Sn6Se3S2 (C2/m)

This crystal was modelled from Pb6S5 (C2/m) by replacing Pb by Sn, then replacing 60% of the S by Se in an ordered pattern.

Method
The geometry is from r2SCAN (VASP, 450 eV cutoff) under symmetry constraints. Values from PBEsol (VASP) and the machine-learned potential PET-OMAD-S follow a separate relaxation.

Computing times, on virtual CPUs of a shared Intel Xeon server
Method | k-points | One run
r2SCAN (VASP) | 6×6×5 | not given
r2SCAN (GPAW) | 6×6×5 | 7.5 min on 8 CPUs
PBEsol (VASP) | 6×6×5 | not given
r2SCAN-L (VASP) | 6×6×5 | not given
HSE06 (VASP) | 6×6×6 | not given
PET-OMAD-S | n/a | under 1 s on 1 CPU
One run is the wall time to compute the 11-atom cell from scratch, at fixed geometry with those k-points, plus any analysis of its bands, orbitals and charges, which differs between methods. HSE06 (VASP) takes its exact exchange from every second k-point along each axis.

The formation energy's elemental references include the S8 molecule. The density of states is a broadened average over interpolated bands, and can be 20% or more from the value at the Fermi level itself.

Structure
data_Sn6Se3S2
_symmetry_space_group_name_H-M 'C2/m'
_symmetry_Int_Tables_number 12
_cell_length_a 6.91
_cell_length_b 13.163
_cell_length_c 6.975
_cell_angle_alpha 90
_cell_angle_beta 113.03
_cell_angle_gamma 90
loop_
_atom_site_label
_atom_site_fract_x
_atom_site_fract_y
_atom_site_fract_z
Se1 0 0 0
S1 0 0.2829 0
Se2 0 0.1481 0.5
Sn1 0.7247 0 0.239
Sn2 0.2893 0.1567 0.2542

Properties
Property | Method and value
Formation energy (eV/atom) | r2SCAN gives −0.276, PBEsol gives −0.341, PET-OMAD-S gives −0.346
Volume per atom (Å³) | r2SCAN gives 26.54, PBEsol gives 25.17, PET-OMAD-S gives 25.08
Bulk modulus (GPa) | PET-OMAD-S gives 43
Density of states within 0.4 eV of E_F (states/eV per atom) | r2SCAN gives 0.30, PBEsol gives 0.33

It has no band gap in r2SCAN, and the states at the Fermi level are mainly Sn p. It has none in HSE06 either.

Stability
At 0 K, PET-OMAD-S finds no imaginary vibration in a supercell of 22 atoms.